Orthorhombic BaCaHgF6 from first principles

BaCaHgF6 was built from Ca2HgF6 (Immm) by replacing 50% of the Ca by Sr in an ordered pattern, then replacing Sr by Ba.

Method
r2SCAN: meta-GGA DFT (our DFT code), gave the structure
HSE06: hybrid DFT (our DFT code), at the r2SCAN geometry
PBEsol: plane-wave DFT (our DFT code), relaxed for itself

Computing times, on virtual CPUs of a shared AMD EPYC server
Method | k-points | One run
r2SCAN (our DFT code) | 7×7×7 | 83 s on 1 CPU
PBEsol (our DFT code) | 7×7×7 | 55 s on 1 CPU
TM (VASP) | 7×7×7 | not given
r2SCAN+D4 (our DFT code) | 7×7×7 | 55 s on 1 CPU
DD-PBE0 (our DFT code) | 4×4×4 | 87 s on 1 CPU
HSE06 (our DFT code) | 4×4×4 | 83 s on 1 CPU
One run is the wall time to compute the 9-atom cell from scratch, at fixed geometry with those k-points, plus any analysis of its bands, orbitals and charges, which differs between methods. One run of DD-PBE0 (our DFT code) leaves out the run for its permittivity. Semilocal runs correct the energies, forces and stresses of HSE06 (our DFT code) for a coarse k-mesh, and a single run's time leaves them out.

Spin-orbit coupling is left out of the properties listed below, though the crystal holds Hg. The HSE06 k-mesh is coarse, which can put its gap about 0.05 eV off.

Properties
Band gap (eV): r2SCAN gives 3.63, HSE06 gives 5.02, PBEsol gives 3.01
Formation energy (eV/atom): r2SCAN gives −3.303, PBEsol gives −3.053
Volume per atom (Å³): r2SCAN gives 15.70, PBEsol gives 15.50
Mean static permittivity: r2SCAN gives 9.7, PBEsol gives 10.8
Bulk modulus (GPa): PBEsol gives 79
Harmonic-mean electron mass (m_e): r2SCAN gives 0.741, HSE06 gives 0.728, PBEsol gives 0.707

In r2SCAN the gap is nearly direct; the valence edge is mainly F p and Hg d. The hybrid DD-PBE0 in our DFT code disagrees on the band gap, giving 7.39 eV.

Stability
At 0 K, r2SCAN finds no imaginary vibration at the zone centre.

Structure
{"space_group": "Imm2 (No. 44)", "abc_angstrom": [4.076, 5.791, 11.977], "angles": [90, 90, 90], "sites": [["F", "4d", 0, 0.2615, 0.4877], ["F", "4d", 0, 0.2703, 0.8431], ["F", "4d", 0, 0.2222, 0.1697], ["Ba", "2a", 0, 0, 0.6669], ["Ca", "2a", 0, 0, 0.3362], ["Hg", "2a", 0, 0, 0.9959]]}

Ba has 8 F at 2.60 to 2.63 Å; Ca has 8 F at 2.36 to 2.44 Å; Hg has 8 F at 2.41 to 2.46 Å.